Relaxed structures: TaCo2P2

In TaCo2P2, one P atom in 12 was replaced by Cl, As or Te. All runs used one cell of 30 atoms, in which the atoms and the lattice relaxed.

TaCo2P2 (P-3m1), relaxed in PBEsol:
{"group": "P-3m1", "cell": {"a": 3.574, "c": 5.797}, "sites": [["Co", "2d", "1/3", "2/3", 0.3583], ["P", "2d", "1/3", "2/3", 0.7364], ["Ta", "1a", 0, 0, 0]]}

TaCo2P2 (P-3m1), relaxed in HSE06:
{"group": "P-3m1", "cell": {"a": 3.571, "c": 5.765}, "sites": [["Co", "2d", "1/3", "2/3", 0.3598], ["P", "2d", "1/3", "2/3", 0.7357], ["Ta", "1a", 0, 0, 0]]}

Cl substituting for P in TaCo2P2 (P-3m1), 1 in 12, relaxed in r2SCAN:
{"group": "P31m", "cell": {"a": 6.22, "c": 11.678}, "sites": [["Cl", "1a", 0, 0, 0.6313], ["Co", "1a", 0, 0, 0.3234], ["Co", "1a", 0, 0, 0.8249], ["Co", "2b", "1/3", "2/3", 0.3177], ["Co", "2b", "1/3", "2/3", 0.8221], ["Co", "3c", 0, 0.6622, 0.6817], ["Co", "3c", 0, 0.6677, 0.1788], ["P", "1a", 0, 0, 0.1328], ["P", "2b", "1/3", "2/3", 0.1315], ["P", "2b", "1/3", "2/3", 0.6325], ["P", "3c", 0, 0.6652, 0.8696], ["P", "3c", 0, 0.669, 0.3675], ["Ta", "3c", 0, 0.3323, 0.0006], ["Ta", "3c", 0, 0.3553, 0.4951]]}

Cl substituting for P in TaCo2P2 (P-3m1), 1 in 12, relaxed in PBEsol:
{"group": "P31m", "cell": {"a": 6.199, "c": 11.603}, "sites": [["Cl", "1a", 0, 0, 0.3677], ["Co", "1a", 0, 0, 0.1768], ["Co", "1a", 0, 0, 0.6761], ["Co", "2b", "1/3", "2/3", 0.1783], ["Co", "2b", "1/3", "2/3", 0.6809], ["Co", "3c", 0, 0.3327, 0.8213], ["Co", "3c", 0, 0.3336, 0.3204], ["P", "1a", 0, 0, 0.8672], ["P", "2b", "1/3", "2/3", 0.3675], ["P", "2b", "1/3", "2/3", 0.8685], ["P", "3c", 0, 0.3321, 0.632], ["P", "3c", 0, 0.3348, 0.1307], ["Ta", "3c", 0, 0.6516, 0.5032], ["Ta", "3c", 0, 0.668, 0.9997]]}

Cl substituting for P in TaCo2P2 (P-3m1), 1 in 12, relaxed in HSE06:
{"group": "P31m", "cell": {"a": 6.182, "c": 11.601}, "sites": [["Cl", "1a", 0, 0, 0.6275], ["Co", "1a", 0, 0, 0.3219], ["Co", "1a", 0, 0, 0.823], ["Co", "2b", "1/3", "2/3", 0.3177], ["Co", "2b", "1/3", "2/3", 0.8218], ["Co", "3c", 0, 0.6634, 0.6824], ["Co", "3c", 0, 0.6677, 0.1796], ["P", "1a", 0, 0, 0.1327], ["P", "2b", "1/3", "2/3", 0.1321], ["P", "2b", "1/3", "2/3", 0.6335], ["P", "3c", 0, 0.6654, 0.8693], ["P", "3c", 0, 0.6689, 0.3671], ["Ta", "3c", 0, 0.332, 0.0005], ["Ta", "3c", 0, 0.3502, 0.4959]]}

As substituting for P in TaCo2P2 (P-3m1), 1 in 12, relaxed in r2SCAN:
{"group": "P31m", "cell": {"a": 6.238, "c": 11.662}, "sites": [["As", "1a", 0, 0, 0.6305], ["Co", "1a", 0, 0, 0.3208], ["Co", "1a", 0, 0, 0.8265], ["Co", "2b", "1/3", "2/3", 0.3191], ["Co", "2b", "1/3", "2/3", 0.8222], ["Co", "3c", 0, 0.6552, 0.6818], ["Co", "3c", 0, 0.6671, 0.1786], ["P", "1a", 0, 0, 0.1322], ["P", "2b", "1/3", "2/3", 0.1315], ["P", "2b", "1/3", "2/3", 0.6314], ["P", "3c", 0, 0.6658, 0.8694], ["P", "3c", 0, 0.668, 0.3666], ["Ta", "3c", 0, 0.3331, 0.0007], ["Ta", "3c", 0, 0.3438, 0.4968]]}

As substituting for P in TaCo2P2 (P-3m1), 1 in 12, relaxed in PBEsol:
{"group": "P31m", "cell": {"a": 6.217, "c": 11.614}, "sites": [["As", "1a", 0, 0, 0.6303], ["Co", "1a", 0, 0, 0.3211], ["Co", "1a", 0, 0, 0.8267], ["Co", "2b", "1/3", "2/3", 0.3195], ["Co", "2b", "1/3", "2/3", 0.8224], ["Co", "3c", 0, 0.6554, 0.6815], ["Co", "3c", 0, 0.6671, 0.1783], ["P", "1a", 0, 0, 0.132], ["P", "2b", "1/3", "2/3", 0.1314], ["P", "2b", "1/3", "2/3", 0.6312], ["P", "3c", 0, 0.6659, 0.8695], ["P", "3c", 0, 0.668, 0.3668], ["Ta", "3c", 0, 0.3335, 0.0006], ["Ta", "3c", 0, 0.3434, 0.4969]]}

As substituting for P in TaCo2P2 (P-3m1), 1 in 12, relaxed in HSE06:
{"group": "P31m", "cell": {"a": 6.214, "c": 11.548}, "sites": [["As", "1a", 0, 0, 0.3695], ["Co", "1a", 0, 0, 0.1744], ["Co", "1a", 0, 0, 0.6798], ["Co", "2b", "1/3", "2/3", 0.1783], ["Co", "2b", "1/3", "2/3", 0.6813], ["Co", "3c", 0, 0.3327, 0.8209], ["Co", "3c", 0, 0.3442, 0.318], ["P", "1a", 0, 0, 0.8679], ["P", "2b", "1/3", "2/3", 0.3682], ["P", "2b", "1/3", "2/3", 0.8682], ["P", "3c", 0, 0.3321, 0.6335], ["P", "3c", 0, 0.3338, 0.1309], ["Ta", "3c", 0, 0.6574, 0.5029], ["Ta", "3c", 0, 0.6669, 0.9993]]}

Te substituting for P in TaCo2P2 (P-3m1), 1 in 12, relaxed in r2SCAN:
{"group": "P31m", "cell": {"a": 6.283, "c": 11.743}, "sites": [["Co", "1a", 0, 0, 0.1636], ["Co", "1a", 0, 0, 0.6802], ["Co", "2b", "1/3", "2/3", 0.1743], ["Co", "2b", "1/3", "2/3", 0.6837], ["Co", "3c", 0, 0.3322, 0.8233], ["Co", "3c", 0, 0.3624, 0.3132], ["P", "1a", 0, 0, 0.8679], ["P", "2b", "1/3", "2/3", 0.37], ["P", "2b", "1/3", "2/3", 0.8691], ["P", "3c", 0, 0.3291, 0.637], ["P", "3c", 0, 0.3365, 0.1276], ["Ta", "3c", 0, 0.6405, 0.5094], ["Ta", "3c", 0, 0.6667, 0.9978], ["Te", "1a", 0, 0, 0.3693]]}

Te substituting for P in TaCo2P2 (P-3m1), 1 in 12, relaxed in PBEsol:
{"group": "P31m", "cell": {"a": 6.262, "c": 11.686}, "sites": [["Co", "1a", 0, 0, 0.3203], ["Co", "1a", 0, 0, 0.8364], ["Co", "2b", "1/3", "2/3", 0.317], ["Co", "2b", "1/3", "2/3", 0.8257], ["Co", "3c", 0, 0.638, 0.6862], ["Co", "3c", 0, 0.6676, 0.1764], ["P", "1a", 0, 0, 0.132], ["P", "2b", "1/3", "2/3", 0.1308], ["P", "2b", "1/3", "2/3", 0.6298], ["P", "3c", 0, 0.6637, 0.8725], ["P", "3c", 0, 0.6709, 0.3632], ["Ta", "3c", 0, 0.3334, 0.0021], ["Ta", "3c", 0, 0.3582, 0.491], ["Te", "1a", 0, 0, 0.6306]]}

Te substituting for P in TaCo2P2 (P-3m1), 1 in 12, relaxed in HSE06:
{"group": "P31m", "cell": {"a": 6.253, "c": 11.636}, "sites": [["Co", "1a", 0, 0, 0.1649], ["Co", "1a", 0, 0, 0.6807], ["Co", "2b", "1/3", "2/3", 0.1747], ["Co", "2b", "1/3", "2/3", 0.6844], ["Co", "3c", 0, 0.332, 0.8227], ["Co", "3c", 0, 0.3607, 0.3132], ["P", "1a", 0, 0, 0.8678], ["P", "2b", "1/3", "2/3", 0.369], ["P", "2b", "1/3", "2/3", 0.869], ["P", "3c", 0, 0.3297, 0.637], ["P", "3c", 0, 0.3359, 0.1281], ["Ta", "3c", 0, 0.6435, 0.509], ["Ta", "3c", 0, 0.6671, 0.9977], ["Te", "1a", 0, 0, 0.3693]]}
